Relaxed structures: CoSbS

One point defect at a time was put into CoSbS: S-on-Co antisite; S interstitial. The perfect cell has 24 atoms. Its lattice was held, and the atoms relaxed.

A neutral S-on-Co antisite in CoSbS (P213), 24-atom cell, spin-polarized, relaxed in PBE (VASP):
{"group": "R3", "cell": {"a": 8.264, "c": 20.243}, "sites": [["Co", "3a", 0, 0, 0.5127], ["Co", "9b", 0.0154, 0.4961, 0.999], ["Co", "9b", 0.018, 0.49, 0.497], ["S", "3a", 0, 0, 0.311], ["S", "3a", 0, 0, 0.8123], ["S", "3a", 0, 0, 0.9935], ["S", "9b", 0.0028, 0.2549, 0.5652], ["S", "9b", 0.0533, 0.3836, 0.7345], ["Sb", "3a", 0, 0, 0.1829], ["Sb", "3a", 0, 0, 0.6857], ["Sb", "9b", 0.0048, 0.7341, 0.933], ["Sb", "9b", 0.0868, 0.6695, 0.1053]]}

A neutral S interstitial in CoSbS (P213), 24-atom cell, relaxed in PBE (VASP):
25
Lattice="5.8437 0 5.8437 0 5.8437 5.8437 -5.8437 0 5.8437" pbc="T T T"
Sb -0.837 0.874 3.822
S -3.775 0.372 5.106
S 2.218 0.683 5.111
Sb 0.732 3.633 5.151
Co -5.692 0.062 6.011
Co 0.157 0.111 6.034
S -3.019 3.136 6.198
S -0.487 2.106 6.756
Sb 2.123 2.22 7.876
S 0.744 5.124 8.089
Sb -3.761 2.088 8.319
Co -0.052 3.057 8.69
Co -3.067 5.745 8.903
Co 2.842 5.747 8.865
S 3.829 3.847 9.332
S -2.172 3.677 9.464
Sb -0.75 0.794 9.585
Co 2.768 2.175 10.208
Sb 0.601 3.761 10.914
Co -2.756 2.809 11.55
S -0.627 2.204 12.458
Sb -2.132 5.069 12.487
Sb 3.779 5.392 12.568
S 0.74 5.153 13.935
Co -0.058 3.092 14.516
